Relaxed structures: BaGaGeH

The amount of La in strained BaGaGeH was varied, by putting it in place of one Ba atom in cells of 36, 24 and 16 atoms. In each cell the atoms and the lattice normal to the strained plane relaxed.

BaGaGeH (Cm), under +4.5% of biaxial strain in the (11-20) plane, relaxed in r2SCAN+D3(BJ) (GPAW):
{"group": "Cm", "cell": {"a": 7.917, "b": 4.236, "c": 5.465, "beta": 90.0}, "sites": [["Ba", "2a", 0.1732, 0.5, 0.9998], ["Ga", "2a", 0.4966, 0.5, 0.4483], ["Ge", "2a", 0.33, 0, 0.5491], ["H", "2a", 0.0001, 0, 0.123]]}

BaGaGeH (Cm), under +4.5% of biaxial strain in the (11-20) plane, relaxed in r2SCAN (VASP):
{"group": "Cm", "cell": {"a": 7.917, "b": 4.253, "c": 5.465, "beta": 90.0}, "sites": [["Ba", "2a", 0.1725, 0.5, 0.9971], ["Ga", "2a", 0.4965, 0.5, 0.4465], ["Ge", "2a", 0.3305, 0, 0.5495], ["H", "2a", 0.0005, 0, 0.1271]]}

La substituting for Ba in BaGaGeH (Cm), under +4.5% of biaxial strain in the (11-20) plane, 11.1% La, relaxed in PBE (GPAW):
36
Lattice="5.465 -3.9584 -6.4404 -5.465 3.9584 -6.4404 5.465 7.9169 0" pbc="T T T"
H 0.618 4.063 -10.876
Ba 0.021 1.378 -10.741
Ga 2.539 3.948 -10.721
Ge 2.908 6.556 -10.739
H 0.634 -0.004 -8.594
Ga 2.472 -0.015 -8.597
Ge -2.483 2.607 -8.586
Ba 0.011 5.318 -8.599
Ba 5.482 5.299 -8.575
H 0.617 7.916 -8.582
Ga 2.453 7.915 -8.575
Ge 3.022 2.583 -8.539
Ge 2.998 -1.305 -6.44
Ba 0.025 1.355 -6.44
La 5.725 1.376 -6.44
H 6.071 3.764 -6.44
Ga -3.01 3.93 -6.44
H -4.846 3.955 -6.44
H 0.636 3.955 -6.44
Ga 2.468 3.965 -6.44
Ga 8.002 3.953 -6.44
Ge -2.548 6.576 -6.44
Ge 2.984 6.571 -6.44
Ba -0.001 9.28 -6.44
H 0.634 -0.004 -4.287
Ga 2.472 -0.015 -4.284
Ge -2.483 2.607 -4.295
Ge 3.022 2.583 -4.342
Ba 0.011 5.318 -4.282
Ba 5.482 5.299 -4.306
H 0.617 7.916 -4.299
Ga 2.453 7.915 -4.306
Ga 2.539 3.948 -2.159
Ba 0.021 1.378 -2.14
Ge 2.908 6.556 -2.142
H 0.618 4.063 -2.005

La substituting for Ba in BaGaGeH (Cm), under +4.5% of biaxial strain in the (11-20) plane, 16.7% La, relaxed in PBE (GPAW):
24
Lattice="0 -7.9169 0 -5.465 -3.9584 6.4117 -5.465 3.9584 -6.4117" pbc="T T T"
Ba -5.443 -2.573 -4.26
H -4.839 0.01 -4.296
Ba -5.472 -6.58 -2.116
Ga -2.968 -3.977 -2.145
Ga -8.461 -3.949 -2.136
Ge -7.886 -1.37 -2.101
Ge -2.531 -1.382 -2.13
H -4.891 -3.879 -2.02
H -10.239 -7.864 0
Ga -8.4 -7.887 0
Ge -2.578 -5.324 0
Ge -7.836 -5.215 0
La -5.268 -2.633 0
Ba -10.899 -2.545 0
H -4.933 -0.238 0
Ga -3.012 -0.061 0
H -4.891 -3.879 2.02
Ba -5.472 -6.58 2.116
Ga -2.968 -3.977 2.145
Ga -8.461 -3.949 2.136
Ge -7.886 -1.37 2.101
Ge -2.531 -1.382 2.13
Ba -5.443 -10.49 4.26
H -4.839 -7.907 4.296

La substituting for Ba in BaGaGeH (Cm), under +4.5% of biaxial strain in the (11-20) plane, 25% La, relaxed in PBE (GPAW):
16
Lattice="-5.465 0 4.2566 -5.465 0 -4.2566 0 -7.9169 0" pbc="T T T"
Ba -5.487 -6.556 -2.093
Ga -3.007 -3.937 -2.107
Ge -7.895 -1.401 -2.073
H -4.931 -3.856 -1.983
H -10.258 -7.874 0
Ga -8.433 -7.892 0
Ge -2.564 -5.322 0
Ge -7.945 -5.204 0
La -5.295 -2.623 0
Ba -0.012 -2.585 0
H -4.784 -0.245 0
Ga -2.884 -0.092 0
H -4.931 -3.856 1.983
Ba -5.487 -6.556 2.093
Ga -3.007 -3.937 2.107
Ge -7.895 -1.401 2.073

La substituting for Ba in BaGaGeH (Cm), under +4.5% of biaxial strain in the (11-20) plane, 25% La, relaxed in r2SCAN (VASP):
16
Lattice="-5.465 0 4.1977 -5.465 0 -4.1977 0 -7.9169 0" pbc="T T T"
Ba -5.539 -6.555 -2.065
Ga -3.019 -3.94 -2.08
H -4.853 -3.853 -1.963
Ge -7.893 -1.399 -2.046
H -10.183 -7.875 0
Ga -8.444 -7.914 0
Ge -2.569 -5.305 0
Ge -7.978 -5.199 0
La -5.38 -2.623 0
Ba -0.05 -2.595 0
H -4.702 -0.237 0
Ga -2.9 -0.091 0
H -4.853 -3.853 1.963
Ge -7.893 -1.399 2.046
Ba -5.539 -6.555 2.065
Ga -3.019 -3.94 2.08
